Relaxed structures: Na5AgAs2S8

A uniaxial stress strained Na5AgAs2S8 along [010]. Positive strain is tensile. Indices refer to the conventional cell of the ordered crystal (Pm). The atoms and the rest of the lattice relaxed, so that the only stress is the imposed one.

Na5AgAs2S8 (Pm), -1.5% uniaxial strain along [010], relaxed in r2SCAN (VASP):
{"group": "Pm", "cell": {"a": 6.855, "b": 7.975, "c": 7.475, "beta": 91.22}, "sites": [["Ag", "1a", 0.0011, 0, 0.1596], ["As", "1a", 0.4798, 0, 0.8105], ["As", "1b", 0.9631, 0.5, 0.1864], ["Na", "1b", 0.4757, 0.5, 0.8602], ["Na", "2c", 0.4642, 0.2255, 0.2989], ["Na", "2c", 0.9586, 0.2485, 0.6882], ["S", "1a", 0.1669, 0, 0.8525], ["S", "1a", 0.6306, 0, 0.0697], ["S", "1b", 0.0741, 0.5, 0.9191], ["S", "1b", 0.6495, 0.5, 0.1892], ["S", "2c", 0.0681, 0.2764, 0.3309], ["S", "2c", 0.5596, 0.2201, 0.6584]]}

Na5AgAs2S8 (Pm), -1.5% uniaxial strain along [010], relaxed in PBEsol (VASP):
{"group": "Pm", "cell": {"a": 6.841, "b": 7.87, "c": 7.483, "beta": 91.57}, "sites": [["Ag", "1a", 0.0053, 0, 0.1643], ["As", "1a", 0.4834, 0, 0.808], ["As", "1b", 0.9605, 0.5, 0.1883], ["Na", "1b", 0.475, 0.5, 0.859], ["Na", "2c", 0.4608, 0.2194, 0.2915], ["Na", "2c", 0.9572, 0.2457, 0.6923], ["S", "1a", 0.1712, 0, 0.8646], ["S", "1a", 0.6456, 0, 0.0645], ["S", "1b", 0.0741, 0.5, 0.9218], ["S", "1b", 0.6451, 0.5, 0.19], ["S", "2c", 0.066, 0.2721, 0.3344], ["S", "2c", 0.5569, 0.223, 0.6516]]}

Na5AgAs2S8 (Pm), -0.75% uniaxial strain along [010], relaxed in r2SCAN (VASP):
{"group": "Pm", "cell": {"a": 6.839, "b": 8.036, "c": 7.459, "beta": 91.18}, "sites": [["Ag", "1a", 0.0019, 0, 0.1617], ["As", "1a", 0.4795, 0, 0.8111], ["As", "1b", 0.9627, 0.5, 0.186], ["Na", "1b", 0.4758, 0.5, 0.857], ["Na", "2c", 0.4655, 0.2254, 0.2987], ["Na", "2c", 0.9592, 0.2488, 0.6893], ["S", "1a", 0.1658, 0, 0.8529], ["S", "1a", 0.6304, 0, 0.0707], ["S", "1b", 0.0738, 0.5, 0.9179], ["S", "1b", 0.6482, 0.5, 0.1883], ["S", "2c", 0.0678, 0.2776, 0.3303], ["S", "2c", 0.5595, 0.2187, 0.659]]}

Na5AgAs2S8 (Pm), -0.75% uniaxial strain along [010], relaxed in PBEsol (VASP):
{"group": "Pm", "cell": {"a": 6.825, "b": 7.93, "c": 7.472, "beta": 91.55}, "sites": [["Ag", "1a", 0.005, 0, 0.1654], ["As", "1a", 0.4829, 0, 0.8091], ["As", "1b", 0.9602, 0.5, 0.1873], ["Na", "1b", 0.4756, 0.5, 0.8577], ["Na", "2c", 0.4619, 0.2198, 0.2921], ["Na", "2c", 0.9586, 0.2454, 0.6916], ["S", "1a", 0.1697, 0, 0.8646], ["S", "1a", 0.6447, 0, 0.0663], ["S", "1b", 0.073, 0.5, 0.92], ["S", "1b", 0.644, 0.5, 0.1901], ["S", "2c", 0.0659, 0.273, 0.3329], ["S", "2c", 0.5569, 0.2216, 0.653]]}

Na5AgAs2S8 (Pm), +0.75% uniaxial strain along [010], relaxed in r2SCAN (VASP):
{"group": "Pm", "cell": {"a": 6.805, "b": 8.158, "c": 7.437, "beta": 91.07}, "sites": [["Ag", "1a", 0.9986, 0, 0.1601], ["As", "1a", 0.4799, 0, 0.8139], ["As", "1b", 0.9607, 0.5, 0.184], ["Na", "1b", 0.4766, 0.5, 0.8536], ["Na", "2c", 0.4664, 0.2265, 0.3018], ["Na", "2c", 0.9655, 0.2485, 0.6876], ["S", "1a", 0.1638, 0, 0.8519], ["S", "1a", 0.6263, 0, 0.0764], ["S", "1b", 0.071, 0.5, 0.9141], ["S", "1b", 0.6445, 0.5, 0.1884], ["S", "2c", 0.0662, 0.2795, 0.3266], ["S", "2c", 0.5621, 0.2159, 0.6629]]}

Na5AgAs2S8 (Pm), +0.75% uniaxial strain along [010], relaxed in PBEsol (VASP):
{"group": "Pm", "cell": {"a": 6.802, "b": 8.049, "c": 7.437, "beta": 91.59}, "sites": [["Ag", "1a", 0.0052, 0, 0.1674], ["As", "1a", 0.4826, 0, 0.8106], ["As", "1b", 0.9597, 0.5, 0.1864], ["Na", "1b", 0.4768, 0.5, 0.8543], ["Na", "2c", 0.4631, 0.2207, 0.2917], ["Na", "2c", 0.9605, 0.2449, 0.6918], ["S", "1a", 0.1679, 0, 0.8649], ["S", "1a", 0.6435, 0, 0.0697], ["S", "1b", 0.0715, 0.5, 0.9171], ["S", "1b", 0.6423, 0.5, 0.1905], ["S", "2c", 0.0657, 0.275, 0.3312], ["S", "2c", 0.5569, 0.219, 0.655]]}

Na5AgAs2S8 (Pm), +1.5% uniaxial strain along [010], relaxed in r2SCAN (VASP):
{"group": "Pm", "cell": {"a": 6.799, "b": 8.218, "c": 7.411, "beta": 91.15}, "sites": [["Ag", "1a", 0.9987, 0, 0.1601], ["As", "1a", 0.4801, 0, 0.8147], ["As", "1b", 0.9608, 0.5, 0.1835], ["Na", "1b", 0.4765, 0.5, 0.8522], ["Na", "2c", 0.4667, 0.2269, 0.3015], ["Na", "2c", 0.9655, 0.2476, 0.6877], ["S", "1a", 0.1637, 0, 0.8517], ["S", "1a", 0.626, 0, 0.0786], ["S", "1b", 0.0696, 0.5, 0.9121], ["S", "1b", 0.6441, 0.5, 0.1891], ["S", "2c", 0.0667, 0.2805, 0.3257], ["S", "2c", 0.5622, 0.2147, 0.664]]}

Na5AgAs2S8 (Pm), +1.5% uniaxial strain along [010], relaxed in PBEsol (VASP):
{"group": "Pm", "cell": {"a": 6.79, "b": 8.109, "c": 7.42, "beta": 91.62}, "sites": [["Ag", "1a", 0.0048, 0, 0.1674], ["As", "1a", 0.4824, 0, 0.8116], ["As", "1b", 0.9594, 0.5, 0.1858], ["Na", "1b", 0.4773, 0.5, 0.8526], ["Na", "2c", 0.4637, 0.2214, 0.292], ["Na", "2c", 0.9617, 0.2449, 0.6915], ["S", "1a", 0.167, 0, 0.8645], ["S", "1a", 0.6424, 0, 0.072], ["S", "1b", 0.0706, 0.5, 0.9155], ["S", "1b", 0.6414, 0.5, 0.1906], ["S", "2c", 0.0656, 0.2758, 0.3301], ["S", "2c", 0.5572, 0.2177, 0.6563]]}

Na5AgAs2S8 (Pm), +1.5% uniaxial strain along [010], other dimensions held, relaxed in r2SCAN (VASP):
{"group": "Pm", "cell": {"a": 6.81, "b": 8.218, "c": 7.467, "beta": 90.99}, "sites": [["Ag", "1a", 0.9969, 0, 0.1563], ["As", "1a", 0.4799, 0, 0.8158], ["As", "1b", 0.961, 0.5, 0.1826], ["Na", "1b", 0.4766, 0.5, 0.8556], ["Na", "2c", 0.4674, 0.2272, 0.3046], ["Na", "2c", 0.9668, 0.2482, 0.6853], ["S", "1a", 0.1633, 0, 0.8504], ["S", "1a", 0.6236, 0, 0.0786], ["S", "1b", 0.0689, 0.5, 0.9125], ["S", "1b", 0.6448, 0.5, 0.1897], ["S", "2c", 0.0664, 0.2802, 0.3234], ["S", "2c", 0.5629, 0.2148, 0.666]]}

Na5AgAs2S8 (Pm), +1.5% uniaxial strain along [010], other dimensions held, relaxed in PBEsol (VASP):
{"group": "Pm", "cell": {"a": 6.813, "b": 8.109, "c": 7.454, "beta": 91.56}, "sites": [["Ag", "1a", 0.0027, 0, 0.1636], ["As", "1a", 0.4823, 0, 0.8129], ["As", "1b", 0.9597, 0.5, 0.1848], ["Na", "1b", 0.4767, 0.5, 0.8548], ["Na", "2c", 0.4643, 0.2223, 0.2949], ["Na", "2c", 0.9627, 0.2452, 0.6898], ["S", "1a", 0.1671, 0, 0.8632], ["S", "1a", 0.64, 0, 0.073], ["S", "1b", 0.07, 0.5, 0.9153], ["S", "1b", 0.6426, 0.5, 0.1905], ["S", "2c", 0.0652, 0.2754, 0.3278], ["S", "2c", 0.5582, 0.2177, 0.6585]]}
